Relaxed structures: MnSO4

Shear strain was applied to MnSO4 between [010] and [100]. The strain is the decrease of the right angle between them, in hundredths of a radian. Only the atoms relaxed in the strained cells.

MnSO4 (Cmcm), +1.5% shear strain between [010] and [100], spin-polarized, relaxed in r2SCAN (VASP):
{"group": "P2_1/m", "cell": {"a": 4.78, "b": 6.781, "c": 4.847, "beta": 113.49}, "sites": [["Mn", "2a", 0, 0, 0], ["O", "2e", 0.2311, 0.75, 0.3101], ["O", "2e", 0.3062, 0.25, 0.2325], ["O", "4f", 0.2533, 0.5705, 0.7459], ["S", "2e", 0.3527, 0.75, 0.6463]]}

MnSO4 (Cmcm), +1.5% shear strain between [010] and [100], spin-polarized, relaxed in PBEsol (VASP):
{"group": "P2_1/m", "cell": {"a": 4.78, "b": 6.764, "c": 4.847, "beta": 113.59}, "sites": [["Mn", "2a", 0, 0, 0], ["O", "2e", 0.2282, 0.75, 0.3098], ["O", "2e", 0.3056, 0.25, 0.2288], ["O", "4f", 0.2503, 0.5687, 0.7488], ["S", "2e", 0.3505, 0.75, 0.6486]]}

MnSO4 (Cmcm), +3% shear strain between [010] and [100], spin-polarized, relaxed in r2SCAN (VASP):
{"group": "P2_1/m", "cell": {"a": 4.747, "b": 6.781, "c": 4.88, "beta": 113.49}, "sites": [["Mn", "2a", 0, 0, 0], ["O", "2e", 0.2303, 0.75, 0.312], ["O", "2e", 0.3042, 0.25, 0.2332], ["O", "4f", 0.2529, 0.5705, 0.7455], ["S", "2e", 0.3521, 0.75, 0.6458]]}

MnSO4 (Cmcm), +3% shear strain between [010] and [100], spin-polarized, relaxed in PBEsol (VASP):
{"group": "P2_1/m", "cell": {"a": 4.747, "b": 6.764, "c": 4.88, "beta": 113.59}, "sites": [["Mn", "2a", 0, 0, 0], ["O", "2e", 0.2278, 0.75, 0.3118], ["O", "2e", 0.3035, 0.25, 0.2291], ["O", "4f", 0.2499, 0.5687, 0.7483], ["S", "2e", 0.35, 0.75, 0.6481]]}

MnSO4 (Cmcm), +4.5% shear strain between [010] and [100], spin-polarized, relaxed in r2SCAN (VASP):
{"group": "P2_1/m", "cell": {"a": 4.714, "b": 6.781, "c": 4.913, "beta": 113.51}, "sites": [["Mn", "2a", 0, 0, 0], ["O", "2e", 0.2296, 0.75, 0.3139], ["O", "2e", 0.3021, 0.25, 0.2338], ["O", "4f", 0.2525, 0.5705, 0.7451], ["S", "2e", 0.3516, 0.75, 0.6453]]}

MnSO4 (Cmcm), +4.5% shear strain between [010] and [100], spin-polarized, relaxed in PBEsol (VASP):
{"group": "P2_1/m", "cell": {"a": 4.714, "b": 6.764, "c": 4.913, "beta": 113.61}, "sites": [["Mn", "2a", 0, 0, 0], ["O", "2e", 0.2274, 0.75, 0.3139], ["O", "2e", 0.3013, 0.25, 0.2293], ["O", "4f", 0.2494, 0.5687, 0.7478], ["S", "2e", 0.3495, 0.75, 0.6477]]}
